Computed properties of Hg7Ag2 (P-31m)

Hg7Ag2 was derived from Au7Ag2 (P-31m) by replacing Au by Hg.

We optimised the atoms and lattice with plane-wave r2SCAN in our DFT code, keeping the symmetry. For comparison we relaxed it with the hybrid HSE06 (our DFT code), PBEsol (our DFT code) and BEEF-vdW (VASP).

Computing times, on virtual CPUs of a shared AMD EPYC server
Method | k-points | One run
r2SCAN (our DFT code) | 7×7×5 | 72 s on 1 CPU
r2SCAN (VASP) | 7×7×5 | not given
PBEsol (our DFT code) | 7×7×5 | 40 s on 1 CPU
BEEF-vdW (VASP) | 7×7×5 | not given
rSCAN (VASP) | 7×7×5 | not given
HSE06 (our DFT code) | 7×7×5 | 65 s on 12 CPUs
One run is the wall time to compute the 9-atom cell from scratch, at fixed geometry with those k-points, plus any analysis of its bands, orbitals and charges, which differs between methods.

A machine-learned potential finds that this structure, once disturbed, distorts and gains at least 110 meV per atom. HSE06 tends to make a metal's bands too wide and its moments too large, so a GGA is often nearer to measurement. BEEF-vdW is a GGA with nonlocal correlation for dispersion forces, fitted with surface chemistry in mind. The density of states is a broadened average over interpolated bands, and can be 20% or more from the value at the Fermi level itself.

Method | Formation energy (eV/atom) | Volume per atom (Å³) | Density of states at E_F (states/eV per atom) | Highest phonon at Γ (cm⁻¹)
r2SCAN | 0.084 | 22.66 | 0.31 | n/a
HSE06 | 0.057 | 22.72 | 0.28 | 83
PBEsol | 0.049 | 21.08 | 0.30 | 93
BEEF-vdW | 0.190 | 26.37 | 0.37 | n/a

It has no band gap in r2SCAN, and the states at the Fermi level are mainly Hg p and Hg s. It has none in HSE06 either. Local-orbital PBEsol in the program SIESTA disagrees on the volume per atom, giving 19.06 Å³. The machine-learned potential MACE-MPA-0 has no result, as it relaxes the crystal to another structure.

At 0 K, r2SCAN finds a vibration that is very soft or unstable. In r2SCAN it is unstable against its elements.

The crystal is trigonal (P-31m). Its primitive cell in POSCAR format:
Hg7Ag2
1.0
5.4018 0 0
-2.7009 4.6781 0
0 0 8.0703
Ag Hg
2 7
Direct
0.3333 0.6667 0
0.6667 0.3333 0
0 0 0
0.341 0 0.3198
0.659 0 0.6802
0 0.341 0.3198
0 0.659 0.6802
0.659 0.659 0.3198
0.341 0.341 0.6802